Computed properties of Pb2Sn2MgCdSe6 (C2)

This crystal was modelled from PbSnZnSe3 (Imm2; itself made from PbSe by substitution) by replacing Zn by Cd, then replacing 50% of the Cd by Mg in an ordered pattern.

How was it computed?
We optimised the atoms and lattice with plane-wave HSE06 in VASP, keeping the symmetry. For comparison we relaxed it with r2SCAN (VASP) and the machine-learned potential PET-OMat-S.

Computing times, on virtual CPUs of a shared Intel Xeon server
Method | k-points | One run
HSE06 (VASP) | 2×2×2 | 6.2 min on 4 CPUs
r2SCAN (VASP) | 4×4×4 | 5.3 min on 2 CPUs
TPSS (VASP) | 4×4×4 | 7.5 min on 1 CPU
mBEEF (VASP) | 4×4×4 | 6.4 min on 2 CPUs
HSEsol (VASP) | 2×2×2 | 2.6 min on 8 CPUs
PET-OMat-S | n/a | under 1 s on 1 CPU
One run is the wall time to compute the 12-atom cell from scratch, at fixed geometry with those k-points, plus any analysis of its bands, orbitals and charges, which differs between methods. Semilocal runs correct the energies, forces and stresses of HSE06 (VASP) for a coarse k-mesh, and a single run's time leaves them out.

Spin-orbit coupling is left out of the properties listed below, though the crystal holds Pb. The HSE06 k-mesh is coarse, which can put its gap about 0.05 eV off.

Where are the atoms?
The crystal is monoclinic (C2). Its primitive cell in extended XYZ format, in Å:
12
Lattice="-2.0772 -3.0106 -6.3058 2.0772 3.0106 -6.3058 4.1563 -6.0224 0" pbc="T T T"
Mg 0 0 -4.191
Cd 2.078 -3.011 -10.451
Se 2.083 -6.022 -6.097
Se 2.073 -0.001 -6.097
Se 4.188 -3.012 -8.647
Se -0.031 -3.011 -8.647
Se 4.156 -3.157 -4.284
Se 0 -2.865 -4.284
Sn 0 0 -12.57
Sn 2.078 -3.011 -6.26
Pb 2.078 -3.011 -2.069
Pb 0 0 -8.38

What is known of its stability?
At 0 K, PET-OMat-S finds it unstable, with imaginary vibration at the zone centre (down to 44i cm⁻¹).

What does the calculation predict?
Band gap (eV): HSE06 gives 0.67, r2SCAN gives 0.45
Formation energy (eV/atom): HSE06 gives −0.641, r2SCAN gives −0.683, PET-OMat-S gives −0.596
Volume per atom (Å³): HSE06 gives 26.30, r2SCAN gives 26.39, PET-OMat-S gives 26.90
Harmonic-mean electron mass (m_e): r2SCAN gives 0.273

In HSE06 the gap is indirect. PBEsol in the program GPAW disagrees on the band gap, giving 0.07 eV. Rev-vdW-DF2 in the program VASP disagrees on the band gap, giving 0.21 eV.